C2H5N3S3 (Cc)

C2H5N3S3 was derived from C2H5N3O3 (Cc) by replacing O by S.

Method
Structure relaxed by HSE06+D3 in the program VASP. Also run on that structure: G0W0@PBEsol (VASP).

Computing times, on virtual CPUs of a shared AMD EPYC server
Method | k-points | One run
HSE06+D3 (VASP) | 3×3×1 | not given
r2SCAN+D3(BJ) (our DFT code) | 5×5×2 | 71 s on 1 CPU
r2SCAN+rVV10 (VASP) | 5×5×2 | not given
OFR2 (VASP) | 5×5×2 | not given
DD-PBE0 (our DFT code) | 3×3×1 | 58 s on 1 CPU
G0W0@PBEsol (VASP) | 4×4×1 | not given
evGW0@r2SCAN (VASP) | 3×3×1 | not given
G0W0+BSE (VASP) | 7×7×2 | not given
One run is the wall time to compute the 26-atom cell from scratch, at fixed geometry with those k-points, plus any analysis of its bands, orbitals and charges, which differs between methods. One run of DD-PBE0 (our DFT code) leaves out the run for its permittivity. Semilocal runs correct the energies, forces and stresses of HSE06+D3 (VASP) for a coarse k-mesh, and a single run's time leaves them out. The time of a method with +BSE in its name includes its semilocal bands and screening, but not the run whose gap it borrows.

An atom moved by 1.1 Å as the cell relaxed, so its bonds may not be those that it was built with. The G0W0@PBEsol gap is rough, as its basis and k-mesh aren't fully converged. HSE06+D3 (VASP): In tests on layered crystals, this functional mostly had a layer's own lattice within 1%, but put the layers 2 to 3% too far apart. The HSE06+D3 k-mesh is coarse, which can put its gap about 0.1 eV off.

Structure
data_C2H5N3S3
_symmetry_space_group_name_H-M 'Cc'
_symmetry_Int_Tables_number 9
_cell_length_a 11.48
_cell_length_b 3.903
_cell_length_c 14.333
_cell_angle_alpha 90
_cell_angle_beta 93.27
_cell_angle_gamma 90
loop_
_atom_site_label
_atom_site_fract_x
_atom_site_fract_y
_atom_site_fract_z
H1 0.4374 0.3471 0.3301
H2 0.2038 0.178 0.0291
H3 0.3204 0.1211 0.8609
H4 0.041 0.1011 0.638
H5 0.1807 0.0369 0.8783
C1 0.3665 0.3532 0.1327
C2 0.3771 0.2269 0.0344
N1 0.4689 0.4328 0.1756
N2 0.2766 0.1529 0.9915
N3 0.2642 0.0113 0.9047
S1 0.0054 0.3168 0.4858
S2 0.4868 0.604 0.2841
S3 0.2406 0.3821 0.1819

Properties
Property | HSE06+D3 | G0W0@PBEsol
Band gap (eV) | 2.53 | 3.29
Volume per atom (Å³) | 12.33 | n/a

In HSE06+D3 the gap is indirect; the valence edge is mainly S p and N p. The self-consistent evGW0@r2SCAN in the program VASP gives a band gap of 3.79 eV. rVV10 in our DFT code disagrees on the band gap, giving 1.45 eV. LDA in the program Quantum ESPRESSO disagrees on the band gap, giving 1.57 eV. The machine-learned potential SevenNet-l3i5+D3(BJ) has no result, as it relaxes the crystal to another structure. Excitons were added by the Bethe-Salpeter equation (G0W0+BSE, in VASP), on r2SCAN bands moved rigidly to the gap of G0W0@PBEsol. In tests, such excitons' binding energies lay 10 to 90% above those of published calculations. The ions are held still. In a polar crystal their screening weakens the real binding, at times severalfold if it is well under 1 eV. In G0W0+BSE, the lowest direct exciton's binding energy is 1.45 eV. The binding energy counts from the smallest direct gap, and that exciton is dark or weak.

Stability
At 0 K, rVV10 in our DFT code finds no imaginary vibration at the zone centre.